Tetragonal Hf2NbMo2C5 from first principles

Hf2NbMo2C5 was modelled from Ta2NbMo2C5 (I4/mmm; itself made from TaC by substitution) by replacing Ta by Hf.

Method
Structure relaxed by PBE in the program VASP. Relaxed separately: the machine-learned potential PET-MAD-S 1.6.

Computing times, on virtual CPUs of a shared server
Method | k-points | One run
PBE (VASP) | 10×10×10 | 4 min on 4 CPUs
r2SCAN (VASP) | 10×10×10 | 13 min on 6 CPUs
PET-MAD-S 1.6 | n/a | under 1 s on 1 CPU
One run is the wall time to compute the 10-atom cell from scratch, at fixed geometry with those k-points, plus any analysis of its bands, orbitals and charges, which differs between methods.

A machine-learned potential finds that this structure, once disturbed, distorts and gains at least 20 meV per atom. The density of states is a broadened average over interpolated bands, and can be 20% or more from the value at the Fermi level itself. The formation energy's elemental references include diamond-cubic C.

Properties
Method | Formation energy (eV/atom) | Volume per atom (Å³) | Bulk modulus (GPa) | Density of states at E_F (states/eV per atom)
PBE | −0.468 | 11.38 | n/a | 0.40
PET-MAD-S 1.6 | −0.543 | 11.29 | 256 | n/a

It has no band gap in PBE.

Stability
At 0 K, PET-MAD-S 1.6 finds it unstable, with imaginary vibration at the zone centre (down to 62i cm⁻¹).

Structure
The crystal is tetragonal (I4/mmm). Its primitive cell in POSCAR format:
Hf2NbMo2C5
1.0
0 -3.1858 0
-3.1858 0 0
1.5929 -1.5929 -11.2141
C Nb Mo Hf
5 1 2 2
Direct
0 0 0
0.5978 0.4022 0.8043
0.1972 0.8028 0.6056
0.8028 0.1972 0.3944
0.4022 0.5978 0.1957
0.5 0.5 0
0.9025 0.0975 0.1949
0.0975 0.9025 0.8051
0.6982 0.3018 0.6036
0.3018 0.6982 0.3964